NaAcPb2S4 (I-4m2)

NaAcPb2S4 was modelled from NaAcPb2S4 (I4/mmm) by rearranging the Na and Pb atoms into a pattern of space group I-4m2.

Method
The geometry is from HSE06 (VASP, 450 eV cutoff) under symmetry constraints. Single-point runs followed with TASK (VASP). Values from r2SCAN (VASP) and the machine-learned potential SevenNet-l3i5 follow a separate relaxation.

Computing times, on virtual CPUs of a shared AMD EPYC server
Method | k-points | One run
HSE06 (VASP) | 3×3×3 | 7.3 min on 12 CPUs
r2SCAN (VASP) | 6×6×6 | 5 min on 2 CPUs
TASK (VASP) | 6×6×6 | 6.1 min on 1 CPU
r2SCANh (VASP) | 4×4×4 | 13 min on 16 CPUs
SevenNet-l3i5 | n/a | under 1 s on 1 CPU
One run is the wall time to compute the 8-atom cell from scratch, at fixed geometry with those k-points, plus any analysis of its bands, orbitals and charges, which differs between methods. Semilocal runs correct the energies, forces and stresses of HSE06 (VASP) for a coarse k-mesh, and a single run's time leaves them out.

Spin-orbit coupling is left out of the properties listed below, though the crystal holds Ac and Pb. The formation energy's elemental references include the S8 molecule. TASK is a meta-GGA for band gaps, whose exchange depends strongly on the kinetic energy density, with LDA correlation. The HSE06 k-mesh is coarse, which can put its gap about 0.05 eV off.

Structure
The crystal is tetragonal (I-4m2). Its primitive cell in extended XYZ format, in Å:
8
Lattice="-2.9945 -2.9945 5.9467 2.9945 2.9945 5.9467 -2.9945 2.9945 -5.9467" pbc="T T T"
Pb 0 0 0
Pb -2.994 0 2.973
S 0 2.994 0.008
S 0 2.994 5.938
S 0 0 3.002
S 0 0 8.891
Na 0 2.994 2.973
Ac 0 0 5.947

Na has 6 S at 2.97 to 2.99 Å; Ac has 6 S at 2.94 to 2.99 Å; Pb has 6 S at 2.98 to 3.00 Å.

Stability
At 0 K, SevenNet-l3i5 finds no imaginary vibration in a supercell of 64 atoms.

Properties
Property | HSE06 | r2SCAN | SevenNet-l3i5 | TASK
Band gap (eV) | 1.65 | 1.47 | n/a | 2.11
Formation energy (eV/atom) | −1.267 | −1.393 | −1.179 | n/a
Volume per atom (Å³) | 26.66 | 26.78 | 27.00 | n/a
Bulk modulus (GPa) | n/a | n/a | 48 | n/a
Harmonic-mean electron mass (m_e) | n/a | 0.277 | n/a | 0.289
Harmonic-mean hole mass (m_e) | n/a | 0.33 | n/a | 0.39

In HSE06 the gap is direct.